Relaxed structures: Sr2MgTe3

The Mg and Sr atoms of Sr2MgTe3 were arranged in different patterns on the sites that they share. All patterns used one cell of 12 atoms with 6 of these sites, and the atoms and the lattice relaxed.

Sr2MgTe3 (P-3m1), P-3m1 order with 33% unlike pairs, relaxed in HSE06 (VASP):
{"group": "P-3m1", "cell": {"a": 4.544, "c": 11.208}, "sites": [["Mg", "1a", 0, 0, 0], ["Sr", "2d", "1/3", "2/3", 0.6785], ["Te", "1b", 0, 0, 0.5], ["Te", "2d", "1/3", "2/3", 0.1398]]}

Sr2MgTe3 (P-3m1), P-3m1 order with 33% unlike pairs, relaxed in PBEsol (VASP):
{"group": "P-3m1", "cell": {"a": 4.504, "c": 11.095}, "sites": [["Mg", "1a", 0, 0, 0], ["Sr", "2d", "1/3", "2/3", 0.3219], ["Te", "1b", 0, 0, 0.5], ["Te", "2d", "1/3", "2/3", 0.8594]]}

Sr2MgTe3 (P-3m1), P-3m1 order with 33% unlike pairs, relaxed in r2SCAN (VASP):
{"group": "P-3m1", "cell": {"a": 4.556, "c": 11.242}, "sites": [["Mg", "1a", 0, 0, 0], ["Sr", "2d", "1/3", "2/3", 0.3218], ["Te", "1b", 0, 0, 0.5], ["Te", "2d", "1/3", "2/3", 0.8593]]}

Sr2MgTe3 (P-3m1), P3m1 order with 33% unlike pairs, relaxed in HSE06 (VASP):
{"group": "P-3m1", "cell": {"a": 4.544, "c": 11.208}, "sites": [["Mg", "1a", 0, 0, 0], ["Sr", "2d", "1/3", "2/3", 0.3215], ["Te", "1b", 0, 0, 0.5], ["Te", "2d", "1/3", "2/3", 0.8602]]}

Sr2MgTe3 (P-3m1), P3m1 order with 33% unlike pairs, relaxed in PBEsol (VASP):
{"group": "P-3m1", "cell": {"a": 4.504, "c": 11.095}, "sites": [["Mg", "1b", 0, 0, 0.5], ["Sr", "2d", "1/3", "2/3", 0.8219], ["Te", "1a", 0, 0, 0], ["Te", "2d", "1/3", "2/3", 0.3594]]}

Sr2MgTe3 (P-3m1), P3m1 order with 33% unlike pairs, relaxed in r2SCAN (VASP):
{"group": "P-3m1", "cell": {"a": 4.556, "c": 11.244}, "sites": [["Mg", "1b", 0, 0, 0.5], ["Sr", "2d", "1/3", "2/3", 0.8218], ["Te", "1a", 0, 0, 0], ["Te", "2d", "1/3", "2/3", 0.3593]]}

Sr2MgTe3 (P-3m1), P3m1 order with 17% unlike pairs, relaxed in HSE06 (VASP):
{"group": "P-3m1", "cell": {"a": 4.543, "c": 22.456}, "sites": [["Mg", "2d", "1/3", "2/3", 0.9268], ["Sr", "2c", 0, 0, 0.2328], ["Sr", "2d", "1/3", "2/3", 0.4109], ["Te", "1a", 0, 0, 0], ["Te", "1b", 0, 0, 0.5], ["Te", "2d", "1/3", "2/3", 0.1421], ["Te", "2d", "1/3", "2/3", 0.6782]]}

Sr2MgTe3 (P-3m1), P3m1 order with 17% unlike pairs, relaxed in PBEsol (VASP):
{"group": "P-3m1", "cell": {"a": 4.501, "c": 22.238}, "sites": [["Mg", "2d", "1/3", "2/3", 0.9263], ["Sr", "2c", 0, 0, 0.2334], ["Sr", "2d", "1/3", "2/3", 0.4112], ["Te", "1a", 0, 0, 0], ["Te", "1b", 0, 0, 0.5], ["Te", "2d", "1/3", "2/3", 0.1429], ["Te", "2d", "1/3", "2/3", 0.6777]]}

Sr2MgTe3 (P-3m1), P3m1 order with 17% unlike pairs, relaxed in r2SCAN (VASP):
{"group": "P-3m1", "cell": {"a": 4.555, "c": 22.528}, "sites": [["Mg", "2d", "1/3", "2/3", 0.9265], ["Sr", "2c", 0, 0, 0.2333], ["Sr", "2d", "1/3", "2/3", 0.4111], ["Te", "1a", 0, 0, 0], ["Te", "1b", 0, 0, 0.5], ["Te", "2d", "1/3", "2/3", 0.1428], ["Te", "2d", "1/3", "2/3", 0.6778]]}

Sr2MgTe3 (P-3m1), P-3m1 order with 17% unlike pairs, relaxed in HSE06 (VASP):
{"group": "P-3m1", "cell": {"a": 4.543, "c": 22.457}, "sites": [["Mg", "2d", "1/3", "2/3", 0.9268], ["Sr", "2c", 0, 0, 0.2328], ["Sr", "2d", "1/3", "2/3", 0.4109], ["Te", "1a", 0, 0, 0], ["Te", "1b", 0, 0, 0.5], ["Te", "2d", "1/3", "2/3", 0.1421], ["Te", "2d", "1/3", "2/3", 0.6782]]}

Sr2MgTe3 (P-3m1), P-3m1 order with 17% unlike pairs, relaxed in PBEsol (VASP):
{"group": "P-3m1", "cell": {"a": 4.501, "c": 22.239}, "sites": [["Mg", "2d", "1/3", "2/3", 0.9264], ["Sr", "2c", 0, 0, 0.2334], ["Sr", "2d", "1/3", "2/3", 0.4112], ["Te", "1a", 0, 0, 0], ["Te", "1b", 0, 0, 0.5], ["Te", "2d", "1/3", "2/3", 0.1429], ["Te", "2d", "1/3", "2/3", 0.6777]]}

Sr2MgTe3 (P-3m1), P-3m1 order with 17% unlike pairs, relaxed in r2SCAN (VASP):
{"group": "P-3m1", "cell": {"a": 4.555, "c": 22.528}, "sites": [["Mg", "2d", "1/3", "2/3", 0.9265], ["Sr", "2c", 0, 0, 0.2333], ["Sr", "2d", "1/3", "2/3", 0.4111], ["Te", "1a", 0, 0, 0], ["Te", "1b", 0, 0, 0.5], ["Te", "2d", "1/3", "2/3", 0.1428], ["Te", "2d", "1/3", "2/3", 0.6778]]}
